Computed properties of AgCu4In (F-43m)

The starting structure is a calculated one from the Alexandria database (agm003199195).

The geometry is from r2SCAN (our DFT code, 500 eV cutoff) under symmetry constraints. Values from PBEsol (our DFT code) follow a separate relaxation.

Computing times, on virtual CPUs of a shared AMD EPYC server
Method | k-points | One run
r2SCAN (our DFT code) | 10×10×10 | 41 s on 1 CPU
PBEsol (our DFT code) | 10×10×10 | 34 s on 1 CPU
r2SCAN+SOC (VASP) | 10×10×10 | not given
HSE06 (our DFT code) | 8×8×8 | 45 s on 6 CPUs
One run is the wall time to compute the 6-atom cell from scratch, at fixed geometry with those k-points, plus any analysis of its bands, orbitals and charges, which differs between methods.

The plasma energy is the unscreened one, from the bands' slopes on the Fermi surface, which was sampled on a fine grid of its own, and not on the k-mesh. It is not the plasmon's energy, which is shifted by transitions between bands. Among metals that have been measured, Drude fits to optical data mostly come within 10% of such values for simple and noble metals. They are up to about 40% lower for transition metals and their compounds, and lower still for strongly correlated ones. The resistivity is only the part that phonons cause in a perfect, ordered crystal, by the Boltzmann equation with harmonic phonons and no thermal expansion. In tests, half of 74 compounds measured 1.1 to 2 times r2SCAN's value, or 1.2 to 2.1 times PBEsol's, in part from their defects. A quarter measured more, carbides often several times as much, and a few about a third less than was computed.

data_AgCu4In
_symmetry_space_group_name_H-M 'F-43m'
_symmetry_Int_Tables_number 216
_cell_length_a 6.967
_cell_length_b 6.967
_cell_length_c 6.967
_cell_angle_alpha 90
_cell_angle_beta 90
_cell_angle_gamma 90
loop_
_atom_site_label
_atom_site_fract_x
_atom_site_fract_y
_atom_site_fract_z
Cu1 0.1252 0.1252 0.6252
Ag1 0 0 0
In1 0.25 0.25 0.25

Property | Method and value
Formation energy (eV/atom) | r2SCAN gives 0.007, PBEsol gives 0.005
Volume per atom (Å³) | r2SCAN gives 14.09, PBEsol gives 13.84
Resistivity from phonons at 300 K (mean over directions), in μΩ cm | r2SCAN gives 8.00, PBEsol gives 7.86
Drude plasma energy (mean over directions), in eV | r2SCAN gives 7.10, PBEsol gives 6.95

It has no band gap in r2SCAN. It has none in HSE06 either. BEEF-vdW in the program VASP disagrees on the volume per atom, giving 15.17 Å³.

At 0 K, r2SCAN finds no imaginary vibration in a supercell of 162 atoms.